Relaxed structures: LaY2ScO6

In LaY2ScO6, every Y atom was replaced by Al or Lu. Each began in the structure of LaY2ScO6, and the atoms and the lattice relaxed within its symmetry.

LaY2ScO6 (P3m1), unstable to distortion according to a learned potential, relaxed in PBE (VASP):
{"group": "P3m1", "cell": {"a": 3.693, "c": 11.743}, "sites": [["La", "1b", "1/3", "2/3", 0.877], ["O", "1a", 0, 0, 0.3303], ["O", "1a", 0, 0, 0.8013], ["O", "1b", "1/3", "2/3", 0.1808], ["O", "1b", "1/3", "2/3", 0.6542], ["O", "1c", "2/3", "1/3", 0.4999], ["O", "1c", "2/3", "1/3", 0.9999], ["Sc", "1a", 0, 0, 0.625], ["Y", "1a", 0, 0, 0.1401], ["Y", "1b", "1/3", "2/3", 0.3915]]}

LaLu2ScO6 (P3m1), unstable to distortion according to a learned potential, relaxed in PBE (VASP):
{"group": "P3m1", "cell": {"a": 3.637, "c": 11.635}, "sites": [["La", "1b", "1/3", "2/3", 0.8808], ["Lu", "1a", 0, 0, 0.144], ["Lu", "1b", "1/3", "2/3", 0.3872], ["O", "1a", 0, 0, 0.3292], ["O", "1a", 0, 0, 0.8016], ["O", "1b", "1/3", "2/3", 0.1829], ["O", "1b", "1/3", "2/3", 0.6521], ["O", "1c", "2/3", "1/3", 0.0071], ["O", "1c", "2/3", "1/3", 0.4937], ["Sc", "1a", 0, 0, 0.6213]]}
